Ag2PbGeO4 (Ama2)

This crystal was derived from Ag2PbGeS4 (Ama2) by replacing S by O.

Method
r2SCAN: meta-GGA DFT (VASP), gave the structure
HSE06@PBE: hybrid DFT (GPAW), at the r2SCAN geometry
PBEsol: plane-wave DFT (GPAW), relaxed for itself

Computing times, on virtual CPUs of a shared Intel Xeon server
Method | k-points | One run
r2SCAN (VASP) | 3×6×6 | not given
r2SCAN (GPAW) | 3×6×6 | 22 min on 8 CPUs
PBEsol (GPAW) | 3×6×6 | 2.7 min on 8 CPUs
mBJ (VASP) | 3×6×6 | not given
HSE06@PBE (GPAW) | 2×3×3 | 5.1 min on 6 CPUs
One run is the wall time to compute the 16-atom cell from scratch, at fixed geometry with those k-points, plus any analysis of its bands, orbitals and charges, which differs between methods.

A machine-learned potential finds that this structure, once disturbed, distorts and gains at least 17 meV per atom. Spin-orbit coupling is left out of the properties listed below, though the crystal holds Pb.

Structure
The crystal is orthorhombic (Ama2). Its primitive cell in fractional coordinates:
a, b, c = 8.979, 5.466, 5.466 Å; α, β, γ = 116.04°, 90°, 90°
O 0.9094 0.5214 0.8909
O 0.75 0.0137 0.7441
O 0.75 0.2739 0.3769
O 0.5906 0.5214 0.8909
O 0.4094 0.8909 0.5214
O 0.25 0.7441 0.0137
O 0.25 0.3769 0.2739
O 0.0906 0.8909 0.5214
Ge 0.75 0.3242 0.7187
Ge 0.25 0.7187 0.3242
Ag 0.9025 0.5927 0.347
Ag 0.5975 0.5927 0.347
Ag 0.4025 0.347 0.5927
Ag 0.0975 0.347 0.5927
Pb 0 0.9673 0.9673
Pb 0.5 0.9673 0.9673

Properties
Method | Band gap (eV) | Formation energy (eV/atom) | Volume per atom (Å³) | Harmonic-mean electron mass (m_e)
r2SCAN | 1.74 | −1.057 | 15.06 | 0.984
HSE06@PBE | 2.73 | n/a | n/a | n/a
PBEsol | 1.26 | −0.907 | 14.77 | 1.028

In r2SCAN the gap is indirect; the valence edge is mainly Ag d and O p.

Stability
At 0 K, the machine-learned potential MACE-MPA-0 finds it unstable, with imaginary vibration at the zone centre (down to 53i cm⁻¹).